Computed properties of HfZrN (P2/m)

HfZrN was derived from Hf2N (P-3m1) by replacing 50% of the Hf by Zr in an ordered pattern.

Method
Our DFT code relaxed the cell in r2SCAN, with our DFT code's soft PAW datasets, plane waves to 500 eV, Gaussian smearing of 0.1 eV. A copy was also relaxed with the hybrid HSE06 (our DFT code), PBEsol (VASP) and the machine-learned potential SevenNet-l3i5.

Computing times, on virtual CPUs of a shared Intel Xeon server
Method | k-points | One run
r2SCAN (our DFT code) | 8×12×7 | 1.9 min on 2 CPUs
r2SCAN (VASP) | 8×12×7 | not given
PBEsol (VASP) | 8×12×7 | not given
r2SCAN+SOC (our DFT code) | 8×12×7 | 3.2 min on 2 CPUs
HSE06 (our DFT code) | 8×11×7 | 86 s on 8 CPUs
SevenNet-l3i5 | n/a | under 1 s on 1 CPU
One run is the wall time to compute the 6-atom cell from scratch, at fixed geometry with those k-points, plus any analysis of its bands, orbitals and charges, which differs between methods.

HSE06 tends to make a metal's bands too wide and its moments too large, so a GGA is often nearer to measurement. The density of states is a broadened average over interpolated bands, and can be 20% or more from the value at the Fermi level itself.

Structure
data_HfZrN
_symmetry_space_group_name_H-M 'P2/m'
_symmetry_Int_Tables_number 10
_cell_length_a 5.212
_cell_length_b 3.257
_cell_length_c 5.634
_cell_angle_alpha 90
_cell_angle_beta 90.1
_cell_angle_gamma 90
loop_
_atom_site_label
_atom_site_fract_x
_atom_site_fract_y
_atom_site_fract_z
N1 0 0 0
N2 0 0.5 0.5
Zr1 0.2515 0.5 0.1663
Hf1 0.2365 0 0.6687

Properties
Method | Formation energy (eV/atom) | Volume per atom (Å³) | Bulk modulus (GPa) | Density of states within 0.4 eV of E_F (states/eV per atom)
r2SCAN | −1.357 | 15.94 | n/a | 0.63
HSE06 | −1.303 | 15.90 | n/a | 0.50
PBEsol | −1.372 | 15.55 | n/a | 0.71
SevenNet-l3i5 | −1.244 | 15.90 | 186 | n/a

It has no band gap in r2SCAN, and the states at the Fermi level are mainly Hf d and Zr d. It has none in HSE06 either.

Stability
At 0 K, SevenNet-l3i5 finds no imaginary vibration in a supercell of 24 atoms.